Computed properties of Te4O4Se3S (Cm)

Te4O4Se3S was derived from TeOSe (P21/m) by replacing 25% of the Se by S in an ordered pattern.

The geometry is from HSE06+D3 (VASP, 520 eV cutoff) under symmetry constraints. Values from r2SCAN+D3(BJ) (VASP) and the machine-learned potential MACE-MPA-0+D3(BJ) follow a separate relaxation.

Computing times, on virtual CPUs of a shared Intel Xeon server
Method | k-points | One run
HSE06+D3 (VASP) | 3×3×2 | 5 min on 12 CPUs
r2SCAN+D3(BJ) (VASP) | 5×5×3 | 3.9 min on 2 CPUs
SCAN0 (VASP) | 3×3×2 | 2.9 min on 8 CPUs
MACE-MPA-0+D3(BJ) | n/a | under 1 s on 1 CPU
One run is the wall time to compute the 12-atom cell from scratch, at fixed geometry with those k-points, plus any analysis of its bands, orbitals and charges, which differs between methods. Semilocal runs correct the energies, forces and stresses of HSE06+D3 (VASP) for a coarse k-mesh, and a single run's time leaves them out.

Spin-orbit coupling is left out of the properties listed below, though the crystal holds Te. The formation energy's elemental references include the S8 molecule. HSE06+D3 (VASP): In tests on layered crystals, this functional mostly had a layer's own lattice within 1%, but put the layers 2 to 3% too far apart. The HSE06+D3 k-mesh is coarse, which can put its gap about 0.05 eV off.

Property | Method and value
Band gap (eV) | HSE06+D3 gives 2.16, r2SCAN+D3(BJ) gives 1.55
Formation energy (eV/atom) | r2SCAN+D3(BJ) gives −0.516, MACE-MPA-0+D3(BJ) gives −0.547
Volume per atom (Å³) | HSE06+D3 gives 20.97, r2SCAN+D3(BJ) gives 20.11, MACE-MPA-0+D3(BJ) gives 21.02
Harmonic-mean electron mass (m_e) | r2SCAN+D3(BJ) gives 0.252

In HSE06+D3 the gap is indirect. SCAN0 typically makes a semiconductor's gap 0.7 eV too wide. The hybrid SCAN0 in the program VASP disagrees on the band gap, giving 2.96 eV.

At 0 K, MACE-MPA-0+D3(BJ) finds it unstable, with imaginary vibration at the zone centre (down to 30i cm⁻¹).

The crystal is monoclinic, Cm (No. 8), with a = 8.875 Å, b = 7.251 Å, c = 8.545 Å, β = 113.8°. Its sites are O 2a (0.475, 0, 0.500), 2a (0.981, 0, 1/2), 4b (0.271, 0.260, 0.503); S 2a (0.923, 0, 0.841); Se 2a (0.408, 0, 0.848), 4b (0.337, 0.252, 0.150); Te 2a (0.759, 0, 0.331), 2a (0.262, 0, 0.317), 4b (0.489, 0.254, 0.678).